Relaxed structures from a DFT study of Rh on W's site in WS2 (P63/mmc)

They can include metastable forms and reference structures, such as a clean host or a free molecule. Learned potentials proposed many of the starting structures, and made any amorphous part.

A periodic cell (RhS36W17, charge -1), relaxed in r2SCAN+rVV10:
54
Lattice="9.5115 0 0 4.7557 8.2372 0 0 0 12.4942" pbc="T T T"
S 1.742 0.784 1.49
S 7.966 6.365 1.546
S 4.783 0.888 1.55
S 7.938 0.995 1.612
S 3.086 3.629 1.594
S 6.273 3.691 1.559
S 9.472 3.691 1.585
S 4.747 6.412 1.582
S 11.115 6.418 1.565
Rh 9.697 1.32 3.104
W 3.164 1.742 3.121
W 6.268 1.893 3.125
W 4.694 4.565 3.125
W 7.841 4.57 3.135
W 11.002 4.594 3.135
W 6.435 7.276 3.119
W 9.532 7.296 3.125
W 12.656 7.361 3.121
S 7.952 1.007 4.617
S 1.726 0.793 4.737
S 4.778 0.887 4.697
S 3.09 3.625 4.66
S 6.267 3.689 4.698
S 9.472 3.722 4.703
S 4.747 6.418 4.661
S 7.96 6.377 4.706
S 11.119 6.428 4.686
S 3.167 1.825 7.812
S 6.335 1.827 7.812
S 9.508 1.825 7.809
S 4.746 4.572 7.81
S 7.921 4.568 7.808
S 11.088 4.571 7.806
S 6.335 7.312 7.813
S 9.507 7.316 7.811
S 12.675 7.318 7.81
W 1.586 0.913 9.37
W 4.757 0.914 9.371
W 7.927 0.916 9.37
W 3.167 3.661 9.369
W 6.34 3.662 9.37
W 9.512 3.661 9.369
W 4.753 6.406 9.37
W 7.927 6.402 9.369
W 11.097 6.404 9.37
S 3.165 1.825 10.929
S 6.337 1.826 10.929
S 9.507 1.825 10.93
S 4.746 4.571 10.929
S 7.922 4.568 10.931
S 11.088 4.569 10.932
S 6.336 7.312 10.928
S 9.507 7.313 10.928
S 12.675 7.318 10.93

A periodic cell (RhS36W17, charge +1), relaxed in r2SCAN+rVV10:
54
Lattice="9.5115 0 0 4.7557 8.2372 0 0 0 12.4942" pbc="T T T"
S 9.508 3.793 1.536
S 4.755 6.32 1.54
S 7.927 6.442 1.527
S 11.092 6.441 1.538
S 1.492 0.91 1.638
S 4.754 0.918 1.555
S 8.036 0.916 1.646
S 3.143 3.628 1.573
S 6.377 3.63 1.574
W 3.164 1.793 3.124
W 6.341 1.797 3.123
Rh 9.522 2.075 3.123
W 4.755 4.524 3.123
W 11.075 4.631 3.122
W 7.937 4.656 3.124
W 6.3 7.2 3.123
W 12.716 7.213 3.121
W 9.502 7.342 3.123
S 1.496 0.909 4.613
S 8.034 0.913 4.6
S 4.755 0.917 4.691
S 3.144 3.629 4.673
S 6.376 3.629 4.672
S 9.509 3.796 4.711
S 4.754 6.32 4.703
S 7.928 6.442 4.719
S 11.094 6.442 4.705
S 3.168 1.824 7.81
S 6.341 1.823 7.81
S 9.511 1.828 7.812
S 4.755 4.567 7.813
S 7.924 4.573 7.813
S 11.097 4.573 7.812
S 6.339 7.319 7.812
S 9.511 7.32 7.813
S 12.683 7.318 7.811
W 1.588 0.916 9.371
W 4.759 0.916 9.37
W 7.931 0.916 9.37
W 3.174 3.658 9.371
W 6.345 3.657 9.371
W 9.515 3.662 9.37
W 4.76 6.405 9.371
W 7.929 6.408 9.371
W 11.102 6.408 9.37
S 3.169 1.824 10.932
S 6.342 1.823 10.932
S 9.51 1.828 10.929
S 4.755 4.567 10.929
S 7.925 4.573 10.928
S 11.096 4.573 10.928
S 6.339 7.319 10.931
S 9.512 7.319 10.929
S 12.683 7.318 10.93

A periodic cell (RhS36W17, charge +1, atomic moments summing to 1.8 μB), relaxed in r2SCAN+rVV10:
54
Lattice="9.5115 0 0 4.7557 8.2372 0 0 0 12.4942" pbc="T T T"
S 4.745 0.909 1.548
S 7.941 6.427 1.531
S 11.083 6.416 1.539
S 1.529 0.935 1.629
S 7.915 0.889 1.582
S 6.375 3.649 1.569
S 3.187 3.663 1.563
S 9.522 3.692 1.587
S 4.762 6.392 1.561
W 3.201 1.841 3.124
W 6.316 1.804 3.124
Rh 9.417 1.884 3.122
W 4.776 4.562 3.123
W 7.938 4.633 3.124
W 11.135 4.616 3.122
W 6.36 7.265 3.123
W 9.503 7.324 3.123
W 12.665 7.262 3.122
S 1.531 0.933 4.622
S 4.745 0.908 4.7
S 7.915 0.888 4.664
S 6.376 3.649 4.678
S 3.187 3.664 4.684
S 9.523 3.69 4.656
S 4.762 6.391 4.685
S 7.941 6.426 4.716
S 11.084 6.415 4.706
S 3.17 1.829 7.811
S 6.342 1.828 7.811
S 9.512 1.83 7.811
S 4.758 4.574 7.812
S 7.928 4.575 7.811
S 11.098 4.575 7.811
S 6.342 7.323 7.811
S 9.513 7.322 7.812
S 12.683 7.321 7.811
W 1.59 0.919 9.371
W 4.761 0.919 9.37
W 7.932 0.919 9.37
W 3.176 3.664 9.37
W 6.348 3.663 9.37
W 9.517 3.664 9.37
W 4.762 6.411 9.37
W 7.932 6.411 9.37
W 11.103 6.41 9.37
S 3.17 1.829 10.931
S 6.342 1.829 10.93
S 9.512 1.83 10.929
S 4.758 4.574 10.928
S 7.928 4.575 10.929
S 11.097 4.575 10.929
S 6.342 7.322 10.93
S 9.513 7.321 10.928
S 12.683 7.321 10.929

A periodic cell (RhS36W17, charge +3), relaxed in r2SCAN+rVV10:
54
Lattice="9.5115 0 0 4.7557 8.2372 0 0 0 12.4942" pbc="T T T"
S 7.945 6.421 1.53
S 11.088 6.419 1.547
S 1.549 0.9 1.619
S 4.756 0.914 1.561
S 7.989 0.927 1.628
S 3.16 3.643 1.57
S 6.354 3.646 1.566
S 9.502 3.725 1.57
S 4.758 6.378 1.555
W 3.171 1.809 3.129
W 6.325 1.82 3.131
Rh 9.536 1.942 3.129
W 4.753 4.557 3.124
W 7.904 4.627 3.127
W 11.09 4.605 3.124
W 6.35 7.238 3.122
W 9.506 7.327 3.126
W 12.678 7.261 3.118
S 1.555 0.898 4.644
S 7.988 0.921 4.624
S 4.755 0.914 4.696
S 3.157 3.652 4.68
S 6.353 3.65 4.686
S 9.504 3.722 4.676
S 4.753 6.376 4.691
S 7.94 6.426 4.721
S 11.092 6.424 4.7
S 3.169 1.823 7.819
S 6.338 1.822 7.819
S 9.509 1.826 7.82
S 4.753 4.573 7.819
S 7.927 4.574 7.818
S 11.092 4.572 7.817
S 6.34 7.318 7.817
S 9.507 7.32 7.819
S 12.681 7.319 7.816
W 1.59 0.917 9.37
W 4.76 0.917 9.373
W 7.932 0.919 9.369
W 3.175 3.665 9.368
W 6.348 3.663 9.366
W 9.516 3.665 9.368
W 4.76 6.413 9.37
W 7.931 6.411 9.37
W 11.101 6.411 9.367
S 3.165 1.827 10.922
S 6.34 1.828 10.921
S 9.508 1.829 10.919
S 4.753 4.574 10.917
S 7.922 4.575 10.92
S 11.094 4.576 10.919
S 6.338 7.322 10.922
S 9.509 7.317 10.921
S 12.676 7.321 10.919

A periodic cell (RhS36W17, charge -3), relaxed in r2SCAN+rVV10:
54
Lattice="9.5115 0 0 4.7557 8.2372 0 0 0 12.4942" pbc="T T T"
S 1.756 0.859 1.458
S 4.765 0.879 1.482
S 7.769 0.884 1.461
S 4.761 6.426 1.546
S 3.15 3.697 1.58
S 6.344 3.714 1.572
S 7.978 6.34 1.554
S 11.059 6.341 1.553
S 9.505 3.482 1.791
Rh 9.513 1.228 2.904
W 3.281 1.85 3.092
W 6.22 1.872 3.091
W 4.747 4.609 3.119
W 6.436 7.328 3.073
W 9.519 7.307 3.123
W 12.598 7.329 3.076
W 7.899 4.597 3.201
W 11.097 4.601 3.197
S 1.618 0.968 4.57
S 7.911 0.999 4.556
S 4.76 6.477 4.637
S 4.763 0.893 4.72
S 3.187 3.673 4.689
S 6.301 3.686 4.697
S 11.112 6.449 4.706
S 7.925 6.455 4.707
S 9.497 3.811 4.839
S 3.17 1.843 7.793
S 6.344 1.842 7.791
S 9.51 1.837 7.786
S 4.756 4.594 7.786
S 7.924 4.585 7.788
S 11.096 4.584 7.78
S 6.339 7.335 7.792
S 9.515 7.334 7.789
S 12.682 7.334 7.787
W 9.517 3.673 9.35
W 1.587 0.93 9.357
W 4.765 0.93 9.355
W 7.929 0.927 9.357
W 3.169 3.683 9.354
W 6.343 3.673 9.355
W 4.758 6.423 9.355
W 7.93 6.418 9.352
W 11.1 6.411 9.352
S 3.172 1.846 10.917
S 6.344 1.844 10.921
S 9.511 1.838 10.923
S 4.756 4.59 10.921
S 7.927 4.582 10.918
S 11.09 4.584 10.924
S 6.344 7.331 10.919
S 9.513 7.328 10.916
S 12.679 7.329 10.922

A periodic cell (RhS36W17, charge -2, atomic moments summing to 0.8 μB), relaxed in r2SCAN+rVV10:
54
Lattice="9.5115 0 0 4.7557 8.2372 0 0 0 12.4942" pbc="T T T"
S 1.761 0.837 1.444
S 4.77 0.886 1.502
S 7.793 0.895 1.472
S 4.756 6.42 1.546
S 3.138 3.686 1.583
S 6.341 3.711 1.579
S 7.98 6.341 1.553
S 11.067 6.354 1.56
S 9.502 3.508 1.774
Rh 9.544 1.263 2.904
W 3.248 1.829 3.093
W 6.24 1.877 3.098
W 4.739 4.604 3.12
W 6.431 7.318 3.07
W 9.52 7.31 3.123
W 12.615 7.341 3.078
W 7.895 4.596 3.206
W 11.073 4.599 3.193
S 1.625 0.935 4.59
S 7.928 1.005 4.559
S 4.758 6.472 4.635
S 4.762 0.898 4.706
S 3.171 3.661 4.683
S 6.295 3.686 4.7
S 7.927 6.457 4.708
S 11.117 6.454 4.698
S 9.491 3.828 4.84
S 3.169 1.84 7.792
S 6.342 1.841 7.792
S 9.511 1.839 7.79
S 4.753 4.59 7.79
S 7.925 4.585 7.788
S 11.096 4.585 7.786
S 6.338 7.333 7.792
S 9.513 7.332 7.79
S 12.681 7.334 7.791
W 1.588 0.928 9.356
W 4.76 0.929 9.354
W 7.93 0.929 9.356
W 3.171 3.676 9.353
W 6.343 3.676 9.354
W 9.515 3.674 9.35
W 4.758 6.421 9.354
W 7.929 6.417 9.351
W 11.1 6.416 9.353
S 3.171 1.842 10.915
S 6.34 1.843 10.916
S 9.511 1.84 10.919
S 4.753 4.587 10.917
S 7.928 4.583 10.916
S 11.092 4.583 10.918
S 6.342 7.328 10.915
S 9.511 7.328 10.914
S 12.679 7.33 10.917

A periodic cell (RhS36W17, atomic moments summing to 0.9 μB), relaxed in r2SCAN+rVV10:
54
Lattice="9.5115 0 0 4.7557 8.2372 0 0 0 12.4942" pbc="T T T"
S 1.749 0.78 1.442
S 7.857 0.89 1.502
S 4.773 0.888 1.556
S 3.102 3.654 1.608
S 6.341 3.68 1.599
S 7.978 6.335 1.564
S 4.751 6.37 1.553
S 11.08 6.359 1.583
S 9.479 3.561 1.749
Rh 9.613 1.416 2.893
W 3.163 1.778 3.109
W 6.299 1.848 3.119
W 4.724 4.556 3.136
W 6.4 7.277 3.078
W 9.519 7.3 3.138
W 12.659 7.329 3.091
W 7.89 4.597 3.224
W 11.031 4.584 3.217
S 1.605 0.873 4.615
S 7.986 0.995 4.568
S 4.755 6.426 4.647
S 4.76 0.898 4.682
S 3.136 3.626 4.698
S 6.297 3.651 4.72
S 7.922 6.453 4.726
S 11.13 6.463 4.702
S 9.482 3.894 4.874
S 3.166 1.822 7.811
S 6.338 1.822 7.811
S 9.508 1.822 7.812
S 4.75 4.57 7.811
S 7.92 4.568 7.809
S 11.092 4.57 7.807
S 6.335 7.315 7.812
S 9.508 7.314 7.811
S 12.678 7.316 7.811
W 1.587 0.912 9.371
W 4.758 0.912 9.369
W 7.929 0.913 9.371
W 3.171 3.659 9.368
W 6.341 3.659 9.369
W 9.513 3.66 9.365
W 4.756 6.404 9.37
W 7.928 6.402 9.367
W 11.098 6.403 9.368
S 3.168 1.824 10.926
S 6.336 1.824 10.926
S 9.508 1.825 10.928
S 4.749 4.568 10.927
S 7.924 4.566 10.926
S 11.09 4.567 10.927
S 6.338 7.31 10.926
S 9.507 7.312 10.926
S 12.676 7.313 10.928

A periodic cell (RhS36W17, atomic moments summing to 2.5 μB), relaxed in r2SCAN+rVV10:
54
Lattice="9.5115 0 0 4.7557 8.2372 0 0 0 12.4942" pbc="T T T"
S 4.76 0.883 1.546
S 7.945 6.396 1.544
S 1.655 0.885 1.571
S 7.872 0.907 1.572
S 9.495 3.627 1.609
S 3.167 3.66 1.572
S 6.331 3.668 1.569
S 4.76 6.425 1.575
S 11.087 6.385 1.56
Rh 9.506 1.509 3.112
W 3.216 1.821 3.126
W 6.281 1.833 3.125
W 4.746 4.58 3.126
W 7.894 4.595 3.13
W 11.096 4.572 3.131
W 6.393 7.303 3.124
W 9.508 7.295 3.126
W 12.642 7.315 3.123
S 1.652 0.888 4.678
S 4.76 0.882 4.706
S 7.876 0.913 4.668
S 9.495 3.646 4.659
S 3.169 3.66 4.683
S 6.33 3.666 4.685
S 4.759 6.426 4.674
S 7.944 6.398 4.71
S 11.09 6.39 4.692
S 3.169 1.822 7.811
S 6.338 1.822 7.811
S 9.509 1.821 7.81
S 4.753 4.568 7.811
S 7.924 4.566 7.81
S 11.093 4.566 7.809
S 6.339 7.312 7.811
S 9.51 7.312 7.811
S 12.679 7.312 7.81
W 1.589 0.911 9.368
W 4.76 0.911 9.369
W 7.93 0.911 9.368
W 3.173 3.657 9.369
W 6.345 3.657 9.369
W 9.515 3.656 9.368
W 4.759 6.403 9.368
W 7.93 6.401 9.368
W 11.1 6.401 9.369
S 3.168 1.821 10.926
S 6.339 1.821 10.927
S 9.509 1.82 10.926
S 4.753 4.568 10.927
S 7.925 4.565 10.928
S 11.093 4.565 10.928
S 6.339 7.311 10.926
S 9.509 7.311 10.926
S 12.679 7.312 10.927

A periodic cell (RhS36W17, charge +2, atomic moments summing to 0.9 μB), relaxed in r2SCAN+rVV10:
54
Lattice="9.5115 0 0 4.7557 8.2372 0 0 0 12.4942" pbc="T T T"
S 9.507 3.764 1.546
S 4.756 6.346 1.548
S 7.934 6.433 1.53
S 11.089 6.432 1.541
S 1.513 0.909 1.626
S 4.755 0.918 1.556
S 8.012 0.918 1.629
S 3.151 3.633 1.571
S 6.368 3.635 1.57
W 3.167 1.8 3.126
W 6.337 1.803 3.126
Rh 9.519 2.022 3.124
W 4.755 4.538 3.123
W 7.93 4.64 3.124
W 11.08 4.62 3.123
W 6.326 7.222 3.121
W 12.694 7.236 3.118
W 9.505 7.339 3.123
S 1.515 0.907 4.628
S 8.011 0.914 4.617
S 4.755 0.918 4.694
S 3.149 3.638 4.675
S 6.369 3.637 4.678
S 9.508 3.763 4.698
S 4.753 6.345 4.695
S 7.932 6.434 4.717
S 11.092 6.434 4.703
S 3.169 1.823 7.813
S 6.341 1.823 7.813
S 9.511 1.828 7.814
S 4.755 4.57 7.814
S 7.926 4.573 7.814
S 11.095 4.572 7.813
S 6.34 7.319 7.813
S 9.51 7.32 7.815
S 12.683 7.319 7.812
W 1.589 0.916 9.371
W 4.76 0.916 9.372
W 7.932 0.917 9.37
W 3.175 3.661 9.37
W 6.347 3.66 9.369
W 9.515 3.663 9.369
W 4.76 6.409 9.371
W 7.93 6.409 9.371
W 11.102 6.409 9.369
S 3.167 1.825 10.93
S 6.342 1.825 10.929
S 9.51 1.829 10.927
S 4.755 4.571 10.925
S 7.924 4.574 10.926
S 11.096 4.575 10.926
S 6.339 7.321 10.928
S 9.511 7.318 10.927
S 12.68 7.319 10.927

A periodic cell (RhS36W17, charge +2, atomic moments summing to 0.8 μB), relaxed in r2SCAN+rVV10:
54
Lattice="9.5115 0 0 4.7557 8.2372 0 0 0 12.4942" pbc="T T T"
S 7.921 6.449 1.543
S 1.607 0.931 1.553
S 4.733 0.956 1.558
S 7.874 0.965 1.553
S 3.123 3.705 1.586
S 6.32 3.721 1.579
S 9.468 3.698 1.631
S 4.735 6.446 1.554
S 11.059 6.446 1.558
Rh 9.494 1.756 3.017
W 3.157 1.861 3.137
W 6.29 1.877 3.131
W 4.72 4.617 3.13
W 11.051 4.64 3.148
W 6.34 7.343 3.107
W 9.483 7.367 3.129
W 12.642 7.366 3.103
W 7.879 4.665 3.156
S 1.573 0.961 4.649
S 7.927 0.999 4.622
S 4.738 0.951 4.699
S 3.13 3.711 4.693
S 6.314 3.711 4.699
S 4.728 6.471 4.669
S 7.906 6.485 4.718
S 11.081 6.483 4.691
S 9.473 3.848 4.767
S 3.163 1.823 7.807
S 6.334 1.821 7.808
S 9.504 1.825 7.81
S 4.748 4.572 7.81
S 7.92 4.571 7.806
S 11.087 4.571 7.804
S 6.334 7.318 7.808
S 9.502 7.319 7.808
S 12.675 7.319 7.808
W 1.585 0.915 9.364
W 4.754 0.916 9.363
W 7.926 0.917 9.364
W 3.169 3.661 9.361
W 6.342 3.661 9.36
W 9.51 3.664 9.36
W 4.755 6.41 9.364
W 7.925 6.407 9.36
W 11.094 6.408 9.359
S 3.162 1.826 10.918
S 6.333 1.827 10.918
S 9.504 1.827 10.917
S 4.748 4.57 10.915
S 7.92 4.572 10.917
S 11.087 4.572 10.915
S 6.335 7.317 10.919
S 9.504 7.315 10.916
S 12.671 7.317 10.917

A periodic cell (RhS36W17, charge -1), relaxed in r2SCAN+rVV10:
54
Lattice="9.5115 0 0 4.7557 8.2372 0 0 0 12.4942" pbc="T T T"
S 1.832 0.787 1.39
S 4.832 0.921 1.534
S 7.912 0.964 1.514
S 4.768 6.42 1.547
S 3.108 3.681 1.597
S 6.325 3.732 1.579
S 8.026 6.339 1.555
S 11.123 6.396 1.573
S 9.494 3.554 1.767
Rh 9.722 1.383 2.893
W 3.204 1.783 3.084
W 6.311 1.93 3.114
W 4.729 4.602 3.125
W 6.463 7.307 3.057
W 9.564 7.329 3.125
W 12.685 7.388 3.089
W 7.875 4.608 3.216
W 11.037 4.618 3.202
S 8.049 1.091 4.539
S 1.674 0.874 4.614
S 4.784 6.478 4.632
S 4.798 0.93 4.676
S 3.137 3.647 4.674
S 6.276 3.71 4.723
S 7.959 6.471 4.708
S 11.164 6.495 4.694
S 9.489 3.89 4.861
S 3.172 1.839 7.793
S 6.344 1.84 7.792
S 9.515 1.838 7.793
S 4.753 4.589 7.792
S 7.924 4.585 7.792
S 11.098 4.587 7.79
S 6.341 7.331 7.795
S 9.515 7.331 7.793
S 12.683 7.335 7.793
W 9.517 3.675 9.35
W 1.592 0.928 9.356
W 4.763 0.928 9.353
W 7.933 0.931 9.355
W 3.173 3.676 9.353
W 6.344 3.676 9.354
W 4.759 6.42 9.354
W 7.932 6.417 9.352
W 11.103 6.418 9.354
S 3.175 1.842 10.912
S 6.342 1.842 10.913
S 9.515 1.841 10.916
S 4.753 4.586 10.915
S 7.929 4.582 10.914
S 11.094 4.584 10.916
S 6.343 7.325 10.912
S 9.513 7.329 10.913
S 12.682 7.332 10.916

A periodic cell (RhS36W17, charge -1, atomic moments summing to 1.7 μB), relaxed in r2SCAN+rVV10:
54
Lattice="9.5115 0 0 4.7557 8.2372 0 0 0 12.4942" pbc="T T T"
S 1.757 0.86 1.465
S 4.789 0.907 1.522
S 7.823 0.887 1.462
S 4.791 6.419 1.546
S 3.166 3.705 1.593
S 6.394 3.715 1.588
S 8 6.375 1.559
S 11.091 6.372 1.565
S 9.527 3.569 1.751
Rh 9.542 1.379 2.882
W 3.248 1.847 3.098
W 6.306 1.862 3.095
W 4.776 4.604 3.124
W 6.432 7.333 3.076
W 9.542 7.331 3.128
W 12.66 7.345 3.075
W 7.943 4.63 3.208
W 11.108 4.62 3.207
S 1.622 0.964 4.582
S 7.969 0.996 4.564
S 4.788 6.472 4.636
S 4.789 0.922 4.689
S 3.207 3.676 4.692
S 6.351 3.68 4.697
S 7.951 6.486 4.713
S 11.148 6.483 4.7
S 9.529 3.887 4.853
S 3.174 1.839 7.795
S 6.346 1.839 7.796
S 9.515 1.838 7.795
S 4.759 4.588 7.794
S 7.93 4.585 7.791
S 11.1 4.585 7.789
S 6.343 7.333 7.796
S 9.516 7.332 7.794
S 12.687 7.333 7.796
W 1.594 0.93 9.357
W 4.766 0.929 9.355
W 7.937 0.93 9.357
W 3.179 3.677 9.354
W 6.35 3.676 9.354
W 9.521 3.676 9.35
W 4.765 6.421 9.355
W 7.936 6.418 9.352
W 11.107 6.418 9.353
S 3.176 1.841 10.913
S 6.345 1.841 10.914
S 9.516 1.842 10.916
S 4.759 4.585 10.914
S 7.932 4.583 10.913
S 11.097 4.584 10.913
S 6.347 7.328 10.913
S 9.515 7.327 10.912
S 12.684 7.329 10.914

A periodic cell (RhS36W17, charge -2, atomic moments summing to 0.8 μB), relaxed in r2SCAN+rVV10:
54
Lattice="9.5115 0 0 4.7557 8.2372 0 0 0 12.4942" pbc="T T T"
S 1.726 0.836 1.518
S 4.775 0.877 1.523
S 7.967 6.367 1.547
S 7.863 0.95 1.575
S 9.482 3.639 1.614
S 3.133 3.653 1.587
S 6.305 3.695 1.568
S 4.751 6.427 1.58
S 11.093 6.381 1.564
Rh 9.577 1.232 3.079
W 3.235 1.796 3.12
W 6.239 1.874 3.123
W 4.724 4.585 3.126
W 7.876 4.58 3.145
W 11.054 4.579 3.145
W 6.441 7.296 3.114
W 9.521 7.293 3.127
W 12.618 7.341 3.118
S 7.893 0.977 4.631
S 1.694 0.856 4.689
S 4.768 0.877 4.723
S 3.142 3.647 4.673
S 6.295 3.69 4.693
S 9.48 3.707 4.721
S 4.753 6.438 4.659
S 7.955 6.392 4.71
S 11.102 6.402 4.694
S 3.168 1.827 7.81
S 6.338 1.829 7.81
S 9.508 1.827 7.807
S 4.75 4.575 7.807
S 7.925 4.57 7.804
S 11.09 4.571 7.802
S 6.337 7.316 7.809
S 9.51 7.319 7.808
S 12.678 7.319 7.808
W 1.587 0.914 9.369
W 4.759 0.918 9.371
W 7.929 0.916 9.37
W 3.168 3.663 9.369
W 6.343 3.664 9.37
W 9.513 3.663 9.369
W 4.757 6.409 9.37
W 7.928 6.403 9.368
W 11.099 6.402 9.37
S 3.167 1.827 10.931
S 6.34 1.828 10.932
S 9.509 1.826 10.931
S 4.75 4.574 10.931
S 7.925 4.57 10.933
S 11.089 4.57 10.935
S 6.339 7.316 10.93
S 9.509 7.314 10.929
S 12.677 7.318 10.932

A periodic cell (RhS36W17, charge -3), relaxed in r2SCAN+rVV10:
54
Lattice="9.5115 0 0 4.7557 8.2372 0 0 0 12.4942" pbc="T T T"
S 4.766 0.878 1.503
S 7.954 6.387 1.54
S 1.694 0.897 1.572
S 7.836 0.925 1.576
S 3.167 3.67 1.572
S 6.323 3.683 1.562
S 9.491 3.661 1.57
S 4.757 6.437 1.579
S 11.08 6.37 1.559
Rh 9.51 1.186 3.123
W 3.279 1.832 3.124
W 6.222 1.852 3.124
W 4.745 4.594 3.121
W 7.898 4.59 3.122
W 11.089 4.565 3.128
W 6.441 7.312 3.122
W 9.509 7.295 3.123
W 12.598 7.321 3.122
S 1.691 0.896 4.675
S 4.762 0.871 4.745
S 7.837 0.928 4.664
S 3.172 3.671 4.678
S 6.324 3.685 4.678
S 9.492 3.661 4.68
S 4.758 6.437 4.666
S 7.952 6.387 4.704
S 11.08 6.372 4.688
S 3.17 1.831 7.811
S 6.341 1.83 7.811
S 9.508 1.827 7.806
S 4.752 4.577 7.803
S 7.926 4.572 7.804
S 11.092 4.57 7.799
S 6.337 7.316 7.806
S 9.515 7.32 7.808
S 12.678 7.318 7.807
W 1.589 0.912 9.371
W 4.761 0.922 9.374
W 7.929 0.915 9.371
W 3.168 3.667 9.372
W 6.343 3.664 9.37
W 9.515 3.666 9.372
W 4.758 6.409 9.371
W 7.928 6.406 9.369
W 11.101 6.396 9.372
S 3.168 1.829 10.935
S 6.343 1.83 10.937
S 9.509 1.824 10.934
S 4.753 4.575 10.937
S 7.924 4.572 10.937
S 11.088 4.57 10.944
S 6.34 7.317 10.935
S 9.51 7.315 10.932
S 12.679 7.317 10.936

A periodic cell (RhS36W17, charge +1), relaxed in r2SCAN+rVV10:
54
Lattice="9.5115 0 0 4.7557 8.2372 0 0 0 12.4942" pbc="T T T"
S 1.711 0.852 1.468
S 4.79 0.923 1.547
S 7.867 0.877 1.456
S 4.79 6.377 1.532
S 3.153 3.681 1.594
S 6.414 3.692 1.591
S 7.988 6.387 1.553
S 11.1 6.384 1.565
S 9.526 3.649 1.688
Rh 9.536 1.56 2.864
W 3.194 1.823 3.107
W 6.367 1.833 3.101
W 4.778 4.566 3.123
W 6.395 7.314 3.067
W 9.539 7.339 3.124
W 12.696 7.335 3.069
W 7.964 4.635 3.212
W 11.08 4.612 3.202
S 1.585 0.949 4.58
S 8.012 0.98 4.566
S 4.786 6.434 4.638
S 4.792 0.932 4.666
S 3.186 3.66 4.696
S 6.375 3.659 4.701
S 7.94 6.497 4.71
S 11.157 6.492 4.684
S 9.525 3.976 4.887
S 3.173 1.834 7.799
S 6.346 1.833 7.8
S 9.516 1.835 7.802
S 4.76 4.582 7.8
S 7.927 4.582 7.799
S 11.102 4.583 7.798
S 6.344 7.329 7.801
S 9.515 7.329 7.799
S 12.687 7.329 7.801
W 1.596 0.926 9.36
W 4.766 0.925 9.357
W 7.937 0.927 9.36
W 3.181 3.671 9.356
W 6.351 3.671 9.356
W 9.521 3.674 9.353
W 4.767 6.418 9.358
W 7.936 6.417 9.355
W 11.107 6.418 9.355
S 3.176 1.837 10.914
S 6.344 1.837 10.914
S 9.516 1.839 10.915
S 4.759 4.58 10.914
S 7.931 4.581 10.912
S 11.098 4.581 10.912
S 6.347 7.325 10.915
S 9.515 7.325 10.913
S 12.685 7.325 10.914

A periodic cell (RhS76W37, charge -2, atomic moments summing to 0.9 μB), relaxed in r2SCAN+rVV10:
114
Lattice="-11.0967 -8.2372 0 -12.6819 5.4914 0 -6.341 0 -12.4942" pbc="T T T"
S -15.682 -7.391 -11.033
S -9.563 -1.861 -10.95
S -11.142 0.904 -10.951
S -8.068 0.876 -11.009
S -15.797 3.616 -10.955
S -23.754 -4.579 -10.924
S -14.302 -4.554 -10.887
S -20.589 -4.538 -10.891
S -25.309 -1.844 -10.946
S -22.178 -1.818 -10.914
S -19.014 -1.84 -10.884
S -15.874 -1.847 -10.886
S -12.707 -1.836 -10.919
S -23.796 0.914 -10.918
S -20.613 0.922 -10.926
S -17.442 0.911 -10.92
S -14.271 0.903 -10.924
S -19.027 3.661 -10.944
S -17.446 -4.715 -10.7
Rh -17.413 -7.006 -9.565
W -14.174 -6.403 -9.378
W -25.342 -3.674 -9.373
W -23.768 -0.917 -9.357
W -20.604 -0.888 -9.351
W -14.279 -0.907 -9.35
W -11.117 -0.92 -9.369
W -8.007 -0.914 -9.412
W -22.207 1.831 -9.366
W -19.026 1.846 -9.376
W -15.846 1.824 -9.365
W -12.687 1.822 -9.363
W -9.611 1.86 -9.376
W -17.351 4.563 -9.416
W -12.692 -3.657 -9.35
W -22.187 -3.646 -9.349
W -19.04 -3.63 -9.268
W -15.862 -3.632 -9.272
W -17.442 -0.896 -9.332
S -15.812 -7.313 -7.893
S -7.938 0.965 -7.912
S -19.025 3.706 -7.858
S -20.634 -4.575 -7.776
S -14.262 -4.592 -7.786
S -11.099 -4.573 -7.796
S -25.334 -1.851 -7.793
S -22.187 -1.813 -7.789
S -19.04 -1.772 -7.76
S -15.848 -1.78 -7.76
S -12.689 -1.827 -7.794
S -9.526 -1.826 -7.809
S -20.608 0.947 -7.803
S -14.269 0.921 -7.795
S -11.123 0.902 -7.789
S -17.448 0.951 -7.797
S -15.833 3.655 -7.811
S -12.679 3.658 -7.8
S -17.449 -4.406 -7.643
S -17.437 -6.404 -4.689
S -14.266 -6.405 -4.683
S -11.096 -6.406 -4.677
S -22.192 -3.659 -4.682
S -19.023 -3.66 -4.687
S -15.849 -3.66 -4.685
S -12.681 -3.66 -4.679
S -9.513 -3.661 -4.679
S -20.61 -0.914 -4.681
S -17.436 -0.916 -4.684
S -14.264 -0.916 -4.679
S -11.097 -0.917 -4.679
S -7.927 -0.914 -4.686
S -4.755 -0.913 -4.687
S -19.024 1.832 -4.684
S -15.851 1.83 -4.683
S -12.681 1.831 -4.682
S -9.51 1.83 -4.685
S -14.267 4.578 -4.682
W -12.682 -7.321 -3.117
W -20.606 -4.575 -3.122
W -17.437 -4.573 -3.126
W -14.267 -4.574 -3.118
W -11.097 -4.576 -3.115
W -7.926 -4.575 -3.12
W -22.193 -1.83 -3.116
W -19.023 -1.83 -3.123
W -15.851 -1.832 -3.121
W -12.68 -1.832 -3.115
W -9.51 -1.83 -3.118
W -6.341 -1.828 -3.124
W -17.438 0.916 -3.122
W -14.266 0.915 -3.12
W -11.096 0.915 -3.12
W -7.924 0.916 -3.124
W -4.756 0.917 -3.124
W -15.853 3.662 -3.123
W -12.682 3.662 -3.121
S -14.27 -6.405 -1.559
S -11.096 -6.407 -1.552
S -22.192 -3.663 -1.558
S -19.021 -3.66 -1.562
S -15.853 -3.66 -1.557
S -12.68 -3.662 -1.551
S -9.512 -3.661 -1.553
S -6.341 -3.659 -1.56
S -20.605 -0.913 -1.559
S -17.437 -0.914 -1.561
S -14.267 -0.915 -1.557
S -11.094 -0.914 -1.555
S -7.924 -0.914 -1.56
S -4.756 -0.914 -1.562
S -15.852 1.831 -1.561
S -12.68 1.831 -1.558
S -9.508 1.83 -1.562
S -6.34 1.833 -1.563
S -14.268 4.575 -1.559
